Monoclinic Ca5CrSe6 from first principles

This crystal was derived from Ca5MnSe6 (C2/m) by replacing Mn by Cr.

How was it computed?
We optimised the atoms and lattice with plane-wave HSE06 in VASP, keeping the symmetry. For comparison we relaxed it with r2SCAN (VASP), the machine-learned potential MACE-MPA-0 and PBEsol (GPAW).

Computing times, on virtual CPUs of a shared AMD EPYC server
Method | k-points | One run
HSE06 (VASP) | 2×2×2 | not given
PBEsol (GPAW) | 5×5×4 | 10 min on 8 CPUs
r2SCAN (VASP) | 5×5×4 | not given
MACE-MPA-0 | n/a | under 1 s on 1 CPU
PBEsol+DMFT (w2dynamics) | 6×6×6 | not given
One run is the wall time to compute the 12-atom cell from scratch, at fixed geometry with those k-points, plus any analysis of its bands, orbitals and charges, which differs between methods. Semilocal runs correct the energies, forces and stresses of HSE06 (VASP) for a coarse k-mesh, and a single run's time leaves them out. DMFT's k-points and times are for primitive cells, which can have fewer atoms, and one run covers its bands and all the iterations of its loop.

The HSE06 k-mesh is coarse, which can put its gap about 0.05 eV off. The density of states is a broadened average over interpolated bands, and can be 20% or more from the value at the Fermi level itself. The spins were started parallel, and another order may lie lower.

What does the calculation predict?
Property | HSE06 | r2SCAN | MACE-MPA-0 | PBEsol
Band gap (eV) | 1.89 | 0.30 | n/a | 0.00
Formation energy (eV/atom) | −1.942 | −1.990 | −1.705 | −1.667
Spin moment per atom (μB) | 0.33 | 0.33 | n/a | 0.33
Volume per atom (Å³) | 25.15 | 25.11 | 25.47 | 24.12
Bulk modulus (GPa) | n/a | n/a | 50 | n/a
Density of states within 0.4 eV of E_F (states/eV per atom) | n/a | n/a | n/a | 0.23

In HSE06 the valence edge is mainly Cr d and Se p. Dynamical mean-field theory (PBEsol+DMFT in w2dynamics; U = 4.5 eV and J = 0.7 eV on Cr d; a static U of 3 eV on Se p) describes the paramagnet at 600 K. Such results depend on U and J, and a gap is typically 0.6 eV off. The paramagnet is an insulator, whose states are 52% Cr d just below the gap and 63% just above. It has a gap of about 0.7 eV and unscreened d moments of up to 4.0 μB.

What is known of its stability?
At 0 K, MACE-MPA-0 finds no imaginary vibration at the zone centre.

Where are the atoms?
{"space_group": "C2/m (No. 12)", "abc_angstrom": [7.139, 12.503, 7.137], "angles": [90, 108.64, 90], "sites": [["Ca", "2a", 0, 0, 0], ["Ca", "4g", 0, 0.3323, 0], ["Ca", "4h", 0, 0.1682, 0.5], ["Cr", "2d", 0, 0.5, 0.5], ["Se", "4i", 0.2689, 0, 0.731], ["Se", "8j", 0.2531, 0.1618, 0.2527]]}